Orthorhombic NbNiGe2Si2 from first principles

NbNiGe2Si2 was modelled from TiNiGe2Si2 (F222; itself made from TiSi2 by substitution) by replacing Ti by V, then replacing V by Hf, then replacing Hf by Nb.

How was it computed?
The geometry is from PBE (VASP, 500 eV cutoff) under symmetry constraints. Single-point runs followed with r2SCAN (GPAW). Values from the machine-learned potential MACE-MPA-0 follow a separate relaxation.

Computing times, on virtual CPUs of a shared server
Method | k-points | One run
PBE (VASP) | 9×9×9 | not given
r2SCAN (GPAW) | 9×9×9 | 7.1 min on 8 CPUs
MACE-MPA-0 | n/a | under 1 s on 1 CPU
One run is the wall time to compute the 6-atom cell from scratch, at fixed geometry with those k-points, plus any analysis of its bands, orbitals and charges, which differs between methods.

A machine-learned potential finds that this structure, once disturbed, distorts and gains at least 41 meV per atom. The density of states is a broadened average over interpolated bands, and can be 20% or more from the value at the Fermi level itself. The properties listed below are for a state with no moment on Ni.

Where are the atoms?
{"space_group": "F222 (No. 22)", "abc_angstrom": [4.72, 8.195, 9.265], "angles": [90, 90, 90], "sites": [["Si", "8i", 0.25, 0.0832, 0.25], ["Nb", "4d", 0.25, 0.25, 0.75], ["Ni", "4b", 0, 0, 0.5], ["Ge", "8f", 0, 0.1659, 0]]}

What does the calculation predict?
Formation energy (eV/atom): PBE gives −0.029, MACE-MPA-0 gives −0.134
Volume per atom (Å³): PBE gives 14.93, MACE-MPA-0 gives 14.58
Density of states at E_F (states/eV per atom): PBE gives 0.66, r2SCAN gives 0.60

It has no band gap in PBE, and the states at the Fermi level are mainly Ni d and Nb d.

What is known of its stability?
At 0 K, MACE-MPA-0 finds it unstable, with imaginary vibration at the zone centre (down to 33i cm⁻¹).